Relaxed structures: VS

Films of VS with (11-20) faces were cut to different thicknesses. Each has the bulk's composition, and bare surfaces. The in-plane lattice was held at the bulk's, and all atoms relaxed.

VS (P-6m2), relaxed in PBEsol:
{"group": "P-6m2", "cell": {"a": 3.107, "c": 3.044}, "sites": [["S", "1b", 0, 0, 0.5], ["V", "1e", "2/3", "1/3", 0]]}

The (11-20) surface of VS (P-6m2), 6.2 Å film, spin-polarized, relaxed in PBEsol:
8
Lattice="3.0438 0 0 0 5.3826 0 0 0 17.6608" pbc="T T F"
S 1.522 0.841 6.3
V 0 2.547 6.813
V 0 0.09 8.03
S 1.522 3.698 8.074
S 1.522 1.007 9.587
V 0 2.781 9.63
V 0 5.238 10.848
S 1.522 3.533 11.361

The (11-20) surface of VS (P-6m2), 6.2 Å film, spin-polarized, relaxed in r2SCAN (doubtful):
8
Lattice="3.0702 0 0 0 5.443 0 0 0 17.6608" pbc="T T F"
S 1.535 0.834 6.234
V 0 2.569 6.734
V 0 0.102 8.008
S 1.535 3.752 8.056
S 1.535 1.031 9.605
V 0 2.823 9.653
V 0 5.291 10.927
S 1.535 3.555 11.427

The (11-20) surface of VS (P-6m2), 7.8 Å film, spin-polarized, relaxed in PBEsol:
10
Lattice="3.0438 0 0 0 5.3826 0 0 0 19.2144" pbc="T T F"
S 1.522 0.811 6.323
V 0 2.524 6.759
S 1.522 3.678 8.046
V 0 0.069 8.077
S 1.522 0.989 9.607
V 0 2.788 9.607
V 0 0.069 11.137
S 1.522 3.678 11.168
V 0 2.524 12.456
S 1.522 0.811 12.891

The (11-20) surface of VS (P-6m2), 7.8 Å film, spin-polarized, relaxed in r2SCAN (doubtful):
10
Lattice="3.0702 0 0 0 5.443 0 0 0 19.2144" pbc="T T F"
S 1.535 0.796 6.204
V 0 2.515 6.706
V 0 0.105 8.04
S 1.535 3.732 8.019
S 1.535 1.01 9.607
V 0 2.839 9.607
V 0 0.105 11.175
S 1.535 3.732 11.195
V 0 2.515 12.508
S 1.535 0.796 13.01

The (11-20) surface of VS (P-6m2), 9.3 Å film, spin-polarized, relaxed in PBEsol:
12
Lattice="3.0438 0 0 0 5.3826 0 0 0 20.768" pbc="T T F"
S 1.522 0.796 6.302
V 0 2.502 6.788
V 0 0.054 8.04
S 1.522 3.664 8.052
S 1.522 0.972 9.588
V 0 2.778 9.63
V 0 0.087 11.138
S 1.522 3.663 11.18
S 1.522 0.973 12.716
V 0 2.745 12.729
V 0 5.193 13.98
S 1.522 3.487 14.466

The (11-20) surface of VS (P-6m2), 9.3 Å film, spin-polarized, relaxed in r2SCAN (doubtful):
12
Lattice="3.0702 0 0 0 5.443 0 0 0 20.768" pbc="T T F"
S 1.535 0.777 6.188
V 0 2.499 6.708
V 0 0.085 7.995
S 1.535 3.701 8.023
S 1.535 1.004 9.577
V 0 2.821 9.644
V 0 0.099 11.124
S 1.535 3.725 11.191
S 1.535 0.98 12.745
V 0 2.806 12.773
V 0 5.22 14.06
S 1.535 3.498 14.58

The (11-20) surface of VS (P-6m2), 10.9 Å film, spin-polarized, relaxed in PBEsol:
14
Lattice="3.0438 0 0 0 5.3826 0 0 0 22.3216" pbc="T T F"
S 1.522 0.79 6.315
V 0 2.498 6.78
S 1.522 3.657 8.043
V 0 0.047 8.055
S 1.522 0.958 9.598
V 0 2.754 9.599
V 0 0.066 11.161
S 1.522 3.644 11.161
S 1.522 0.958 12.723
V 0 2.754 12.722
V 0 0.047 14.267
S 1.522 3.657 14.279
V 0 2.498 15.541
S 1.522 0.79 16.007

The (11-20) surface of VS (P-6m2), 10.9 Å film, spin-polarized, relaxed in r2SCAN (doubtful):
14
Lattice="3.0702 0 0 0 5.443 0 0 0 22.3216" pbc="T T F"
S 1.535 0.782 6.172
V 0 2.501 6.683
V 0 0.079 7.987
S 1.535 3.691 7.986
S 1.535 0.959 9.564
V 0 2.796 9.617
V 0 0.087 11.161
S 1.535 3.695 11.161
V 0 2.796 12.705
S 1.535 0.959 12.757
V 0 0.079 14.335
S 1.535 3.691 14.335
V 0 2.501 15.639
S 1.535 0.782 16.149
